Crystal record: Ta8Ru3Cu5 (P4mm)

Ta8Ru3Cu5 was derived from Ti8Co3Cu5 (P4mm; itself made from TiCu by substitution) by replacing Co by Ru, then replacing Ti by Ta.

We optimised the atoms and lattice with plane-wave r2SCAN in our DFT code, keeping the symmetry. For comparison we relaxed it with the hybrid HSE06 (our DFT code), PBEsol (our DFT code) and the machine-learned potential MACE-MPA-0.

Computing times, on virtual CPUs of a shared AMD EPYC server
Method | k-points | One run
r2SCAN (our DFT code) | 8×8×3 | 2.1 min on 1 CPU
PBEsol (our DFT code) | 8×8×3 | 86 s on 1 CPU
OFR2 (VASP) | 8×8×3 | not given
r2SCAN+rVV10 (VASP) | 8×8×3 | not given
HSE06 (our DFT code) | 8×8×3 | 69 s on 12 CPUs
MACE-MPA-0 | n/a | under 1 s on 1 CPU
One run is the wall time to compute the 16-atom cell from scratch, at fixed geometry with those k-points, plus any analysis of its bands, orbitals and charges, which differs between methods.

HSE06 tends to make a metal's bands too wide and its moments too large, so a GGA is often nearer to measurement. The density of states is a broadened average over interpolated bands, and can be 20% or more from the value at the Fermi level itself.

Property | r2SCAN | HSE06 | PBEsol | MACE-MPA-0
Formation energy (eV/atom) | −0.091 | −0.130 | −0.060 | −0.067
Volume per atom (Å³) | 15.27 | 15.31 | 15.05 | 15.39
Bulk modulus (GPa) | 222 | n/a | 225 | 199
Density of states within 0.4 eV of E_F (states/eV per atom) | 0.49 | 0.32 | 0.57 | n/a
Shear modulus (GPa) | 83 | n/a | 80 | 61
Debye temperature from elasticity (K) | 328 | n/a | 321 | 283
Highest phonon at Γ (cm⁻¹) | n/a | n/a | 227 | 191

It has no band gap in r2SCAN. It has none in HSE06 either.

At 0 K, PBEsol finds no imaginary vibration at the zone centre.

Tetragonal, P4mm (No. 99), with a = 4.521 Å, c = 11.958 Å
Ta 1b (1/2, 1/2, 0.8265), 2c (0, 1/2, 0.6769), 1b (1/2, 1/2, 0.3270), 2c (0, 1/2, 0.1750), 1a (0, 0, 0.8260), 1a (0, 0, 0.3259)
Ru 1b (1/2, 1/2, 0.5639), 1b (1/2, 1/2, 0.0556), 1a (0, 0, 0.0568)
Cu 2c (0, 1/2, 0.9387), 2c (0, 1/2, 0.4435), 1a (0, 0, 0.5501)